Relaxed structures: Cr2NCl

Films of Cr2NCl with (11-20) faces were cut to different thicknesses. Each has the bulk's composition, and bare surfaces. Indices refer to the conventional cell of the ordered crystal (P3m1). The in-plane lattice was held at the bulk's, and all atoms relaxed.

The (11-20) surface of Cr2NCl (P3m1), 4.7 Å film, relaxed in PBEsol (Quantum ESPRESSO) (doubtful):
12
Lattice="5.7426 0 0 0 5.429 0 0 0 16.1355" pbc="T T F"
Cl 1.174 3.055 5.428
N 3.807 4.513 6.454
Cr 2.859 3.072 6.908
Cr 5.356 3.777 6.91
Cl 0.711 0.261 8.068
N 3.188 1.642 8.068
Cr 4.98 2.05 8.068
Cr 3.31 5.215 8.068
Cr 2.859 3.072 9.227
Cr 5.356 3.777 9.225
N 3.807 4.513 9.681
Cl 1.174 3.055 10.707

The (11-20) surface of Cr2NCl (P3m1), 6.3 Å film, relaxed in PBEsol (Quantum ESPRESSO) (doubtful):
16
Lattice="5.7426 0 0 0 5.429 0 0 0 17.7033" pbc="T T F"
Cl 1.025 3.005 5.508
N 3.823 4.387 6.473
Cr 2.752 3.136 6.904
Cr 5.377 3.822 7.141
Cl 0.944 0.127 7.946
N 3.312 1.71 7.87
Cr 5.134 2.039 8.1
Cr 3.351 5.3 8.119
Cr 3.351 2.585 9.585
Cr 5.134 4.753 9.603
Cl 0.944 2.842 9.757
N 3.312 4.424 9.833
Cr 5.377 1.107 10.562
Cr 2.752 0.421 10.799
N 3.823 1.673 11.23
Cl 1.025 0.291 12.195

The (11-20) surface of Cr2NCl (P3m1), 7.8 Å film, relaxed in PBEsol (Quantum ESPRESSO) (doubtful):
20
Lattice="5.7426 0 0 0 5.429 0 0 0 19.271" pbc="T T F"
Cl 1.051 2.992 5.465
N 3.808 4.337 6.488
Cr 2.708 3.111 6.947
Cr 5.406 3.779 7.122
N 3.325 1.734 7.947
Cl 0.88 0.14 7.972
Cr 3.42 5.335 8.047
Cr 5.147 2.134 8.169
Cr 3.254 2.698 9.636
Cl 1.02 2.754 9.636
N 3.32 4.502 9.636
Cr 5.214 4.45 9.636
Cr 5.147 2.134 11.102
Cr 3.42 5.335 11.224
Cl 0.88 0.14 11.299
N 3.325 1.734 11.324
Cr 5.406 3.779 12.149
Cr 2.708 3.111 12.324
N 3.808 4.337 12.783
Cl 1.051 2.992 13.806

The (11-20) surface of Cr2NCl (P3m1), 9.4 Å film, relaxed in PBEsol (Quantum ESPRESSO) (doubtful):
24
Lattice="5.7426 0 0 0 5.429 0 0 0 20.8388" pbc="T T F"
Cl 1.049 3.012 5.456
N 3.823 4.347 6.469
Cr 2.728 3.115 6.908
Cr 5.409 3.769 7.135
Cl 0.912 0.141 7.937
N 3.336 1.744 7.935
Cr 3.404 5.325 8.036
Cr 5.162 2.09 8.157
Cr 3.301 2.708 9.598
Cr 5.187 4.506 9.597
Cl 0.941 2.733 9.714
N 3.328 4.513 9.658
Cl 0.941 0.018 11.125
N 3.328 1.798 11.181
Cr 5.187 1.791 11.242
Cr 3.301 5.423 11.241
Cr 5.162 4.805 12.682
Cr 3.404 2.61 12.802
Cl 0.912 2.855 12.902
N 3.336 4.459 12.904
Cr 5.409 1.055 13.704
Cr 2.728 0.4 13.931
N 3.823 1.633 14.37
Cl 1.049 0.297 15.383
